Relaxed structures: SrCa2Zn2Ga2

One point defect at a time was put into SrCa2Zn2Ga2: Zn vacancy; Zn-on-Ga antisite; Ga interstitial. The perfect cell has 28 atoms. Its lattice was held, and the atoms relaxed.

SrCa2Zn2Ga2 (R-3m), relaxed in r2SCAN:
{"group": "R-3m", "cell": {"a": 4.525, "c": 30.282}, "sites": [["Ca", "6c", 0, 0, 0.1258], ["Ga", "6c", 0, 0, 0.257], ["Sr", "3a", 0, 0, 0], ["Zn", "6c", 0, 0, 0.4069]]}

SrCa2Zn2Ga2 (R-3m), relaxed in PBEsol:
{"group": "R-3m", "cell": {"a": 4.489, "c": 29.857}, "sites": [["Ca", "6c", 0, 0, 0.126], ["Ga", "6c", 0, 0, 0.2577], ["Sr", "3a", 0, 0, 0], ["Zn", "6c", 0, 0, 0.4061]]}

A neutral Zn vacancy in SrCa2Zn2Ga2 (R-3m), 28-atom cell, relaxed in r2SCAN:
{"group": "R3m", "cell": {"a": 9.051, "c": 30.282}, "sites": [["Ca", "3a", 0, 0, 0.3697], ["Ca", "3a", 0, 0, 0.6323], ["Ca", "9b", 0.0237, 0.5118, 0.6227], ["Ca", "9b", 0.1699, 0.3398, 0.7089], ["Ga", "3a", 0, 0, 0.2466], ["Ga", "3a", 0, 0, 0.7543], ["Ga", "9b", 0.0214, 0.5107, 0.2414], ["Ga", "9b", 0.1679, 0.3358, 0.0911], ["Sr", "3a", 0, 0, 0.4984], ["Sr", "9b", 0.0042, 0.5021, 0.5004], ["Zn", "3a", 0, 0, 0.0952], ["Zn", "9b", 0.0003, 0.5002, 0.0931], ["Zn", "9b", 0.0038, 0.5019, 0.9082]]}

A neutral Zn vacancy in SrCa2Zn2Ga2 (R-3m), 28-atom cell, relaxed in PBEsol:
{"group": "R3m", "cell": {"a": 8.978, "c": 29.857}, "sites": [["Ca", "3a", 0, 0, 0.1305], ["Ca", "3a", 0, 0, 0.8684], ["Ca", "9b", 0.0053, 0.5027, 0.1248], ["Ca", "9b", 0.178, 0.356, 0.2102], ["Ga", "3a", 0, 0, 0.2542], ["Ga", "3a", 0, 0, 0.7449], ["Ga", "9b", 0.0021, 0.501, 0.7417], ["Ga", "9b", 0.1761, 0.3523, 0.5928], ["Sr", "3a", 0, 0, 0.0015], ["Sr", "9b", 0.1689, 0.3377, 0.3328], ["Zn", "3a", 0, 0, 0.4041], ["Zn", "9b", 0.1668, 0.3336, 0.7394], ["Zn", "9b", 0.1688, 0.3376, 0.9258]]}

A neutral Zn-on-Ga antisite in SrCa2Zn2Ga2 (R-3m), 28-atom cell, relaxed in r2SCAN:
{"group": "R3m", "cell": {"a": 9.051, "c": 30.282}, "sites": [["Ca", "3a", 0, 0, 0.1238], ["Ca", "3a", 0, 0, 0.8729], ["Ca", "9b", 0.006, 0.503, 0.1264], ["Ca", "9b", 0.0083, 0.5042, 0.8751], ["Ga", "3a", 0, 0, 0.7454], ["Ga", "9b", 0.0006, 0.5003, 0.2563], ["Ga", "9b", 0.1669, 0.3339, 0.0752], ["Sr", "3a", 0, 0, 0.9994], ["Sr", "9b", 0.1688, 0.3375, 0.3333], ["Zn", "3a", 0, 0, 0.2608], ["Zn", "3a", 0, 0, 0.4044], ["Zn", "3a", 0, 0, 0.5908], ["Zn", "9b", 0.0012, 0.5006, 0.5941], ["Zn", "9b", 0.0016, 0.5008, 0.4072]]}

A neutral Zn-on-Ga antisite in SrCa2Zn2Ga2 (R-3m), 28-atom cell, relaxed in PBEsol:
{"group": "R3m", "cell": {"a": 8.978, "c": 29.857}, "sites": [["Ca", "3a", 0, 0, 0.128], ["Ca", "3a", 0, 0, 0.8768], ["Ca", "9b", 0.1715, 0.3429, 0.2065], ["Ca", "9b", 0.1728, 0.3457, 0.4582], ["Ga", "3a", 0, 0, 0.2538], ["Ga", "9b", 0.0005, 0.5003, 0.2594], ["Ga", "9b", 0.1671, 0.3342, 0.077], ["Sr", "3a", 0, 0, 0.0008], ["Sr", "9b", 0.0074, 0.5037, 0], ["Zn", "3a", 0, 0, 0.4099], ["Zn", "3a", 0, 0, 0.5978], ["Zn", "3a", 0, 0, 0.7365], ["Zn", "9b", 0.1677, 0.3354, 0.7379], ["Zn", "9b", 0.1678, 0.3356, 0.9264]]}

A neutral Ga interstitial in SrCa2Zn2Ga2 (R-3m), 28-atom cell, relaxed in r2SCAN:
{"group": "R3m", "cell": {"a": 9.051, "c": 30.282}, "sites": [["Ca", "3a", 0, 0, 0.1243], ["Ca", "3a", 0, 0, 0.8762], ["Ca", "9b", 0.0134, 0.5067, 0.8739], ["Ca", "9b", 0.1737, 0.3475, 0.4587], ["Ga", "3a", 0, 0, 0.2595], ["Ga", "3a", 0, 0, 0.5909], ["Ga", "3a", 0, 0, 0.7388], ["Ga", "9b", 0.1672, 0.3344, 0.0766], ["Ga", "9b", 0.1675, 0.335, 0.5901], ["Sr", "3a", 0, 0, 0.0006], ["Sr", "9b", 0.0027, 0.5013, 0.0005], ["Zn", "3a", 0, 0, 0.4101], ["Zn", "3a", 0, 0, 0.4993], ["Zn", "9b", 0.1671, 0.3342, 0.7395], ["Zn", "9b", 0.1679, 0.3358, 0.9274]]}

A neutral Ga interstitial in SrCa2Zn2Ga2 (R-3m), 28-atom cell, relaxed in PBEsol:
{"group": "R3m", "cell": {"a": 8.978, "c": 29.857}, "sites": [["Ca", "3a", 0, 0, 0.1236], ["Ca", "3a", 0, 0, 0.8758], ["Ca", "9b", 0.0159, 0.508, 0.8742], ["Ca", "9b", 0.174, 0.348, 0.4597], ["Ga", "3a", 0, 0, 0.2629], ["Ga", "3a", 0, 0, 0.4079], ["Ga", "3a", 0, 0, 0.7394], ["Ga", "9b", 0.0011, 0.5005, 0.7431], ["Ga", "9b", 0.0019, 0.5009, 0.2571], ["Sr", "3a", 0, 0, 0.9996], ["Sr", "9b", 0.1683, 0.3366, 0.3329], ["Zn", "3a", 0, 0, 0.5003], ["Zn", "3a", 0, 0, 0.5902], ["Zn", "9b", 0.0011, 0.5005, 0.5949], ["Zn", "9b", 0.002, 0.501, 0.405]]}
